Relaxed structures: CrPt5

Films of CrPt5 with (110) faces were cut to different thicknesses. Each has the bulk's composition, and bare surfaces. Indices refer to the conventional cell of the ordered crystal (P4/mmm). On the cubic axes of the simpler crystal in which Cr and Pt aren't told apart, (110) is of the type {100}. The in-plane lattice was held at the bulk's, and all atoms relaxed.

The (110) surface of CrPt5 (P4/mmm), 3.8 Å film, spin-polarized, relaxed in PBEsol (our DFT code):
12
Lattice="11.7766 0 0 0 3.8295 0 0 0 14.9147" pbc="T T F"
Pt 5.888 0 6.512
Pt 3.938 1.915 6.516
Pt 7.839 1.915 6.516
Pt 1.89 0 6.551
Pt 9.887 0 6.551
Cr 0 1.915 6.795
Cr 0 0 8.12
Pt 3.938 0 8.399
Pt 7.839 0 8.399
Pt 1.89 1.915 8.364
Pt 5.888 1.915 8.403
Pt 9.887 1.915 8.364

The (110) surface of CrPt5 (P4/mmm), 3.8 Å film, spin-polarized, relaxed in r2SCAN (VASP) (doubtful):
12
Lattice="11.7631 0 0 0 3.9186 0 0 0 14.9147" pbc="T T F"
Cr 0 1.959 6.399
Pt 5.882 0 6.51
Pt 3.923 1.959 6.518
Pt 7.84 1.959 6.518
Pt 1.9 0 6.58
Pt 9.864 0 6.58
Pt 1.9 1.959 8.335
Pt 9.864 1.959 8.335
Pt 3.923 0 8.397
Pt 7.84 0 8.397
Pt 5.882 1.959 8.404
Cr 0 0 8.516

The (110) surface of CrPt5 (P4/mmm), 5.7 Å film, spin-polarized, relaxed in PBEsol (our DFT code) (doubtful):
18
Lattice="11.7766 0 0 0 3.8295 0 0 0 16.8295" pbc="T T F"
Pt 5.888 0 6.512
Pt 3.905 1.915 6.508
Pt 7.872 1.915 6.508
Pt 1.885 0 6.577
Pt 9.892 0 6.577
Cr 0 1.915 6.575
Cr 0 0 8.415
Pt 3.899 0 8.415
Pt 7.877 0 8.415
Pt 1.794 1.915 8.415
Pt 5.888 1.915 8.415
Pt 9.983 1.915 8.415
Pt 1.885 0 10.253
Pt 5.888 0 10.317
Pt 9.892 0 10.253
Cr 0 1.915 10.255
Pt 3.905 1.915 10.322
Pt 7.872 1.915 10.322

The (110) surface of CrPt5 (P4/mmm), 5.7 Å film, spin-polarized, relaxed in r2SCAN (VASP) (doubtful):
18
Lattice="11.7631 0 0 0 3.9186 0 0 0 16.8295" pbc="T T F"
Cr 0 1.959 6.25
Pt 5.882 0 6.509
Pt 3.892 1.959 6.528
Pt 7.871 1.959 6.528
Pt 1.896 0 6.571
Pt 9.867 0 6.571
Cr 0 0 8.415
Pt 3.89 0 8.415
Pt 7.873 0 8.415
Pt 1.73 1.959 8.415
Pt 5.882 1.959 8.415
Pt 10.033 1.959 8.415
Pt 1.896 0 10.259
Pt 5.882 0 10.32
Pt 9.867 0 10.259
Pt 3.892 1.959 10.301
Pt 7.871 1.959 10.301
Cr 0 1.959 10.579

The (110) surface of CrPt5 (P4/mmm), 7.7 Å film, spin-polarized, relaxed in PBEsol (our DFT code) (doubtful):
24
Lattice="11.7766 0 0 0 3.8295 0 0 0 18.7442" pbc="T T F"
Pt 5.888 0 6.482
Pt 3.909 1.915 6.515
Pt 7.868 1.915 6.515
Pt 1.909 0 6.571
Pt 9.868 0 6.571
Cr 0 1.915 6.564
Cr 0 0 8.276
Pt 3.887 0 8.426
Pt 7.889 0 8.426
Pt 1.768 1.915 8.425
Pt 5.888 1.915 8.398
Pt 10.009 1.915 8.425
Pt 1.768 0 10.319
Pt 5.888 0 10.346
Pt 10.009 0 10.319
Pt 3.887 1.915 10.318
Pt 7.889 1.915 10.318
Cr 0 1.915 10.468
Cr 0 0 12.18
Pt 3.909 0 12.23
Pt 7.868 0 12.23
Pt 1.909 1.915 12.173
Pt 9.868 1.915 12.173
Pt 5.888 1.915 12.262
